Trigonal Li2TlPBr6 from first principles

This crystal was built from Li2TlSbBr6 (R-3) by replacing Sb by P.

Method
Our DFT code relaxed the cell in HSE06, with our DFT code's soft PAW datasets, plane waves to 420 eV, Gaussian smearing of 0.02 eV. A copy was also relaxed with r2SCAN (our DFT code) and r2SCAN+rVV10+SOC (our DFT code).

Computing times, on virtual CPUs of a shared AMD EPYC server
Method | k-points | One run
HSE06 (our DFT code) | 5×5×5 | 54 s on 4 CPUs
r2SCAN (our DFT code) | 5×5×5 | 45 s on 1 CPU
r2SCAN+rVV10+SOC (our DFT code) | 5×5×5 | 49 s on 6 CPUs
DD-r2SCANH (our DFT code) | 3×3×3 | 30 s on 2 CPUs
One run is the wall time to compute the 10-atom cell from scratch, at fixed geometry with those k-points, plus any analysis of its bands, orbitals and charges, which differs between methods. One run of DD-r2SCANH (our DFT code) leaves out the run for its permittivity.

The formation energy's elemental references include the Br2 molecule and orthorhombic P.

Properties
Property | Method and value
Band gap (eV) | HSE06 gives 2.83, r2SCAN gives 2.33
Formation energy (eV/atom) | HSE06 gives −0.988, r2SCAN gives −1.092, r2SCAN+rVV10+SOC gives −1.133
Volume per atom (Å³) | HSE06 gives 30.54, r2SCAN gives 30.14, r2SCAN+rVV10+SOC gives 28.89
Harmonic-mean electron mass (m_e) | r2SCAN gives 0.655
Harmonic-mean hole mass (m_e) | r2SCAN gives 0.56

In HSE06 the gap is indirect. The hybrid DD-r2SCANH in our DFT code disagrees on the band gap, giving 3.59 eV. LDA in the program VASP disagrees on the harmonic-mean hole mass, giving 0.37 m_e.

Stability
At 0 K, HSE06 finds it unstable, with imaginary vibration at the zone centre (down to 38i cm⁻¹), though PBEsol in our DFT code finds no imaginary vibration at the zone centre.

Structure
The crystal is trigonal (R-3). Its primitive cell in POSCAR format:
Li2TlPBr6
1.0
3.3467 5.7967 0
-3.3467 5.7967 0
0 -3.8645 7.8713
Li Br P Tl
2 6 1 1
Direct
0.8304 0.8304 0.4913
0.1696 0.1696 0.5087
0.8767 0.2483 0.6873
0.1233 0.7517 0.3127
0.2483 0.5623 0.6873
0.7517 0.4377 0.3127
0.5623 0.8767 0.6873
0.4377 0.1233 0.3127
0.5 0.5 0.5
0 0 0